Relaxed structures: In2AlPSb2

Films of In2AlPSb2 with (100) faces were cut to different thicknesses. Each has the bulk's composition, and bare surfaces. Indices refer to the conventional cell of the ordered crystal (I-4m2). The in-plane lattice was held at the bulk's, and all atoms relaxed.

In2AlPSb2 (I-4m2), relaxed in HSE06:
{"group": "I-4m2", "cell": {"a": 4.383, "c": 18.623}, "sites": [["Al", "2a", 0, 0, 0], ["In", "4e", 0, 0, 0.3256], ["P", "2d", 0, 0.5, 0.75], ["Sb", "4f", 0, 0.5, 0.0814]]}

In2AlPSb2 (I-4m2), relaxed in r2SCAN+D4:
{"group": "I-4m2", "cell": {"a": 4.374, "c": 18.574}, "sites": [["Al", "2a", 0, 0, 0], ["In", "4e", 0, 0, 0.3255], ["P", "2d", 0, 0.5, 0.75], ["Sb", "4f", 0, 0.5, 0.0814]]}

The (100) surface of In2AlPSb2 (I-4m2), 4.4 Å film, relaxed in HSE06:
12
Lattice="4.3834 0 0 0 18.6237 0 0 0 15.1886" pbc="T T F"
Sb 0 1.475 5.521
Sb 0 8.444 6.276
In 2.192 2.779 6.62
P 0 14.092 7.112
In 0 5.907 7.402
Al 2.192 9.206 7.584
Al 0 18.518 7.604
In 2.192 15.219 7.787
P 2.192 4.78 8.077
In 0 12.091 8.569
Sb 2.192 17.756 8.913
Sb 2.192 10.787 9.668

The (100) surface of In2AlPSb2 (I-4m2), 4.4 Å film, relaxed in PBEsol:
12
Lattice="4.3706 0 0 0 18.5416 0 0 0 15.1886" pbc="T T F"
Sb 0 1.488 5.515
Sb 0 8.408 6.278
In 2.185 2.761 6.652
P 0 14.03 7.074
In 0 5.875 7.404
Al 2.185 9.156 7.603
Al 0 18.427 7.586
In 2.185 15.146 7.784
P 2.185 4.759 8.114
In 0 12.032 8.536
Sb 2.185 17.679 8.911
Sb 2.185 10.759 9.674

The (100) surface of In2AlPSb2 (I-4m2), 4.4 Å film, relaxed in r2SCAN:
12
Lattice="4.3899 0 0 0 18.6399 0 0 0 15.1886" pbc="T T F"
Sb 0 1.485 5.521
Sb 0 8.451 6.286
In 2.195 2.782 6.627
P 0 14.103 7.098
In 0 5.907 7.405
Al 2.195 9.212 7.59
Al 0 18.532 7.598
In 2.195 15.227 7.783
P 2.195 4.783 8.091
In 0 12.102 8.562
Sb 2.195 17.771 8.903
Sb 2.195 10.805 9.668

The (100) surface of In2AlPSb2 (I-4m2), 4.4 Å film, relaxed in r2SCAN+D4:
12
Lattice="4.3743 0 0 0 18.5747 0 0 0 15.1886" pbc="T T F"
Sb 0 1.469 5.514
Sb 0 8.428 6.271
In 2.187 2.769 6.625
P 0 14.052 7.095
In 0 5.891 7.401
Al 2.187 9.184 7.584
Al 0 18.471 7.604
In 2.187 15.178 7.787
P 2.187 4.765 8.093
In 0 12.056 8.563
Sb 2.187 17.716 8.918
Sb 2.187 10.756 9.675

The (100) surface of In2AlPSb2 (I-4m2), 6.6 Å film, relaxed in HSE06:
18
Lattice="4.3834 0 0 0 18.6237 0 0 0 17.3772" pbc="T T F"
Sb 0 7.719 6.141
Sb 0 1.526 6.228
P 0 13.949 6.391
Al 2.192 9.002 6.901
In 2.192 15.197 6.876
In 2.192 3.045 6.963
Al 0 0.359 8.689
P 2.192 4.921 8.689
In 0 6.376 8.689
Sb 2.192 10.969 8.689
In 0 12.755 8.689
Sb 2.192 17.391 8.689
In 2.192 3.045 10.415
Al 2.192 9.002 10.477
In 2.192 15.197 10.501
P 0 13.949 10.987
Sb 0 1.526 11.149
Sb 0 7.719 11.237

The (100) surface of In2AlPSb2 (I-4m2), 6.6 Å film, relaxed in PBEsol:
18
Lattice="4.3706 0 0 0 18.5416 0 0 0 17.3772" pbc="T T F"
Sb 0 7.667 6.14
Sb 0 1.515 6.22
P 0 13.877 6.382
Al 2.185 8.946 6.928
In 2.185 15.124 6.898
In 2.185 3.025 6.982
Al 0 0.39 8.689
P 2.185 4.911 8.689
In 0 6.363 8.689
Sb 2.185 10.938 8.689
In 0 12.727 8.689
Sb 2.185 17.332 8.689
In 2.185 3.025 10.396
Al 2.185 8.946 10.449
In 2.185 15.124 10.479
P 0 13.877 10.996
Sb 0 1.515 11.157
Sb 0 7.667 11.237

The (100) surface of In2AlPSb2 (I-4m2), 6.6 Å film, relaxed in r2SCAN:
18
Lattice="4.3899 0 0 0 18.6399 0 0 0 17.3772" pbc="T T F"
Sb 0 7.726 6.133
Sb 0 1.531 6.225
P 0 13.953 6.385
Al 2.195 9.008 6.892
In 2.195 15.203 6.875
In 2.195 3.053 6.961
Al 0 0.363 8.689
P 2.195 4.932 8.689
In 0 6.389 8.689
Sb 2.195 10.972 8.689
In 0 12.765 8.689
Sb 2.195 17.408 8.689
In 2.195 3.053 10.417
Al 2.195 9.008 10.486
In 2.195 15.203 10.503
P 0 13.953 10.992
Sb 0 1.531 11.153
Sb 0 7.726 11.244

The (100) surface of In2AlPSb2 (I-4m2), 6.6 Å film, relaxed in r2SCAN+D4:
18
Lattice="4.3743 0 0 0 18.5747 0 0 0 17.3772" pbc="T T F"
Sb 0 7.692 6.13
Sb 0 1.522 6.223
P 0 13.901 6.383
Al 2.187 8.976 6.89
In 2.187 15.154 6.873
In 2.187 3.046 6.96
Al 0 0.368 8.689
P 2.187 4.917 8.689
In 0 6.372 8.689
Sb 2.187 10.931 8.689
In 0 12.723 8.689
Sb 2.187 17.349 8.689
In 2.187 3.046 10.417
Al 2.187 8.976 10.487
In 2.187 15.154 10.504
P 0 13.901 10.994
Sb 0 1.522 11.154
Sb 0 7.692 11.247

The (100) surface of In2AlPSb2 (I-4m2), 8.8 Å film, relaxed in HSE06:
24
Lattice="4.3834 0 0 0 18.6237 0 0 0 19.5659" pbc="T T F"
Sb 0 1.731 6.152
Sb 0 7.667 6.246
P 0 13.823 6.286
In 2.192 15.043 6.826
Al 2.192 8.9 7.098
In 2.192 3.063 7.208
Al 0 0.225 8.36
In 0 12.615 8.535
Sb 2.192 17.3 8.485
In 0 6.303 8.749
Sb 2.192 10.878 8.849
P 2.192 4.881 8.95
P 0 14.193 10.616
Sb 0 1.566 10.717
In 2.192 15.615 10.817
In 2.192 3.303 11.031
Sb 0 7.989 11.08
Al 2.192 9.537 11.206
In 0 12.375 12.358
Al 0 18.212 12.468
In 0 5.731 12.739
P 2.192 4.511 13.28
Sb 2.192 16.979 13.32
Sb 2.192 11.043 13.414

The (100) surface of In2AlPSb2 (I-4m2), 8.8 Å film, relaxed in PBEsol:
24
Lattice="4.3706 0 0 0 18.5416 0 0 0 19.5659" pbc="T T F"
Sb 0 1.754 6.147
Sb 0 7.594 6.258
P 0 13.75 6.276
In 2.185 14.963 6.852
Al 2.185 8.824 7.13
In 2.185 3.055 7.247
Al 0 0.25 8.35
In 0 12.561 8.528
Sb 2.185 17.242 8.475
In 0 6.285 8.779
Sb 2.185 10.829 8.851
P 2.185 4.873 8.982
P 0 14.143 10.584
Sb 0 1.558 10.714
In 2.185 15.556 10.787
In 2.185 3.29 11.038
Sb 0 7.971 11.091
Al 2.185 9.52 11.216
In 0 12.326 12.319
Al 0 18.095 12.436
In 0 5.692 12.714
P 2.185 4.479 13.29
Sb 2.185 16.864 13.308
Sb 2.185 11.024 13.419

The (100) surface of In2AlPSb2 (I-4m2), 8.8 Å film, relaxed in r2SCAN:
24
Lattice="4.3899 0 0 0 18.6399 0 0 0 19.5659" pbc="T T F"
Sb 0 1.756 6.15
Sb 0 7.654 6.252
P 0 13.822 6.272
In 2.195 15.044 6.814
Al 2.195 8.894 7.089
In 2.195 3.087 7.208
Al 0 0.235 8.353
In 0 12.619 8.527
Sb 2.195 17.324 8.456
In 0 6.316 8.775
Sb 2.195 10.876 8.838
P 2.195 4.892 8.968
P 0 14.212 10.598
Sb 0 1.557 10.728
In 2.195 15.636 10.791
In 2.195 3.299 11.039
Sb 0 8.004 11.109
Al 2.195 9.555 11.213
In 0 12.407 12.358
Al 0 18.214 12.477
In 0 5.724 12.752
P 2.195 4.502 13.294
Sb 2.195 16.974 13.314
Sb 2.195 11.076 13.416

The (100) surface of In2AlPSb2 (I-4m2), 8.8 Å film, relaxed in r2SCAN+D4:
24
Lattice="4.3743 0 0 0 18.5747 0 0 0 19.5659" pbc="T T F"
Sb 0 1.753 6.145
Sb 0 7.623 6.252
P 0 13.764 6.271
In 2.187 14.988 6.818
Al 2.187 8.863 7.094
In 2.187 3.081 7.211
Al 0 0.237 8.347
In 0 12.574 8.53
Sb 2.187 17.263 8.457
In 0 6.3 8.777
Sb 2.187 10.836 8.847
P 2.187 4.879 8.973
P 0 14.166 10.593
Sb 0 1.548 10.719
In 2.187 15.587 10.789
In 2.187 3.287 11.036
Sb 0 7.976 11.109
Al 2.187 9.524 11.219
In 0 12.369 12.355
Al 0 18.151 12.472
In 0 5.7 12.747
P 2.187 4.476 13.294
Sb 2.187 16.91 13.314
Sb 2.187 11.04 13.42
